Relaxed structures: Pb2HgS3

In Pb2HgS3, every Hg atom was replaced by Zn or Cd. Each began in the structure of Pb2HgS3, and the atoms and the lattice relaxed within its symmetry.

Pb2HgS3 (C2/m), relaxed in PBEsol (our DFT code):
{"group": "C2/m", "cell": {"a": 12.432, "b": 5.924, "c": 4.122, "beta": 104.73}, "sites": [["Hg", "2d", 0, 0.5, 0.5], ["Pb", "4i", 0.1658, 0, 0.1636], ["S", "2c", 0, 0, 0.5], ["S", "4i", 0.1539, 0.5, 0.2202]]}

Pb2HgS3 (C2/m), relaxed in r2SCAN (our DFT code):
{"group": "C2/m", "cell": {"a": 12.517, "b": 6.039, "c": 4.219, "beta": 103.86}, "sites": [["Hg", "2d", 0, 0.5, 0.5], ["Pb", "4i", 0.1647, 0, 0.1714], ["S", "2c", 0, 0, 0.5], ["S", "4i", 0.1554, 0.5, 0.241]]}

Pb2HgS3 (C2/m), relaxed in AM05 (VASP):
{"group": "C2/m", "cell": {"a": 12.436, "b": 5.95, "c": 4.155, "beta": 104.27}, "sites": [["Hg", "2d", 0, 0.5, 0.5], ["Pb", "4i", 0.1655, 0, 0.1647], ["S", "2c", 0, 0, 0.5], ["S", "4i", 0.1556, 0.5, 0.23]]}

Pb2ZnS3 (C2/m), unstable to distortion according to a learned potential, relaxed in PBEsol (our DFT code):
{"group": "C2/m", "cell": {"a": 12.45, "b": 5.783, "c": 3.913, "beta": 105.28}, "sites": [["Pb", "4i", 0.1678, 0, 0.1604], ["S", "2c", 0, 0, 0.5], ["S", "4i", 0.1375, 0.5, 0.1925], ["Zn", "2d", 0, 0.5, 0.5]]}

Pb2ZnS3 (C2/m), unstable to distortion according to a learned potential, relaxed in r2SCAN (our DFT code):
{"group": "C2/m", "cell": {"a": 12.484, "b": 5.858, "c": 4.055, "beta": 103.91}, "sites": [["Pb", "4i", 0.1659, 0, 0.1619], ["S", "2c", 0, 0, 0.5], ["S", "4i", 0.1413, 0.5, 0.2341], ["Zn", "2d", 0, 0.5, 0.5]]}

Pb2ZnS3 (C2/m), unstable to distortion according to a learned potential, relaxed in AM05 (VASP):
{"group": "C2/m", "cell": {"a": 12.404, "b": 5.801, "c": 3.964, "beta": 104.74}, "sites": [["Pb", "4i", 0.1674, 0, 0.1595], ["S", "2c", 0, 0, 0.5], ["S", "4i", 0.1395, 0.5, 0.2094], ["Zn", "2d", 0, 0.5, 0.5]]}

Pb2CdS3 (Immm), relaxed in AM05 (VASP):
{"group": "Immm", "cell": {"a": 4.031, "b": 5.837, "c": 12.162}, "sites": [["Cd", "2c", 0, 0, 0.5], ["Pb", "4i", 0, 0, 0.1667], ["S", "2b", 0, 0.5, 0.5], ["S", "4j", 0, 0.5, 0.1487]]}
